Relaxed structures: Zr3CN

Biaxial strain was applied to Zr3CN in the (0001) plane. Positive strain is tensile. The atoms and the rest of the lattice relaxed, so that the only stress is the imposed one.

Zr3CN (R3c), relaxed in LAK (VASP):
{"group": "R3c", "cell": {"a": 5.747, "c": 16.144}, "sites": [["C", "6a", 0, 0, 0.3389], ["N", "6a", 0, 0, 0.1613], ["Zr", "18b", 0.0033, 0.3252, 0.2499]]}

Zr3CN (R3c), relaxed in LDA (SIESTA):
{"group": "R3c", "cell": {"a": 5.628, "c": 15.712}, "sites": [["C", "6a", 0, 0, 0.3392], ["N", "6a", 0, 0, 0.1612], ["Zr", "18b", 0.0041, 0.3271, 0.2499]]}

Zr3CN (R3c), +1.2% biaxial strain in the (0001) plane, relaxed in PBE (ABINIT):
{"group": "R3c", "cell": {"a": 5.781, "c": 15.841}, "sites": [["C", "6a", 0, 0, 0.1602], ["N", "6a", 0, 0, 0.3397], ["Zr", "18b", 0.0118, 0.3412, 0.4167]]}

Zr3CN (R3c), +1.2% biaxial strain in the (0001) plane, relaxed in LDA (SIESTA):
{"group": "R3c", "cell": {"a": 5.694, "c": 15.588}, "sites": [["C", "6a", 0, 0, 0.3397], ["N", "6a", 0, 0, 0.1605], ["Zr", "18b", 0.0043, 0.3265, 0.2499]]}

Zr3CN (R3c), +2.4% biaxial strain in the (0001) plane, relaxed in PBE (ABINIT):
{"group": "R3c", "cell": {"a": 5.849, "c": 15.729}, "sites": [["C", "6a", 0, 0, 0.1598], ["N", "6a", 0, 0, 0.3403], ["Zr", "18b", 0.0126, 0.3418, 0.4166]]}

Zr3CN (R3c), +2.4% biaxial strain in the (0001) plane, relaxed in LDA (SIESTA):
{"group": "R3c", "cell": {"a": 5.762, "c": 15.466}, "sites": [["C", "6a", 0, 0, 0.3402], ["N", "6a", 0, 0, 0.1599], ["Zr", "18b", 0.0044, 0.3258, 0.25]]}

Zr3CN (R3c), +3.6% biaxial strain in the (0001) plane, relaxed in PBE (ABINIT):
{"group": "R3c", "cell": {"a": 5.918, "c": 15.619}, "sites": [["C", "6a", 0, 0, 0.1594], ["N", "6a", 0, 0, 0.341], ["Zr", "18b", 0.0134, 0.3424, 0.4166]]}

Zr3CN (R3c), +3.6% biaxial strain in the (0001) plane, relaxed in LAK (VASP):
{"group": "R3c", "cell": {"a": 5.952, "c": 15.834}, "sites": [["C", "6a", 0, 0, 0.3401], ["N", "6a", 0, 0, 0.1596], ["Zr", "18b", 0.0036, 0.3234, 0.2501]]}

Zr3CN (R3c), +3.6% biaxial strain in the (0001) plane, relaxed in LDA (SIESTA):
{"group": "R3c", "cell": {"a": 5.829, "c": 15.35}, "sites": [["C", "6a", 0, 0, 0.1593], ["N", "6a", 0, 0, 0.3408], ["Zr", "18b", 0.0128, 0.3414, 0.4166]]}

Zr3CN (R3c), +3.6% biaxial strain in the (0001) plane, other dimensions held, relaxed in PBE (ABINIT):
{"group": "R3c", "cell": {"a": 5.918, "c": 15.96}, "sites": [["C", "6a", 0, 0, 0.1598], ["N", "6a", 0, 0, 0.3405], ["Zr", "18b", 0.0139, 0.3432, 0.4165]]}

Zr3CN (R3c), +3.6% biaxial strain in the (0001) plane, other dimensions held, relaxed in LDA (SIESTA):
{"group": "R3c", "cell": {"a": 5.829, "c": 15.722}, "sites": [["C", "6a", 0, 0, 0.1598], ["N", "6a", 0, 0, 0.3404], ["Zr", "18b", 0.0133, 0.3424, 0.4166]]}
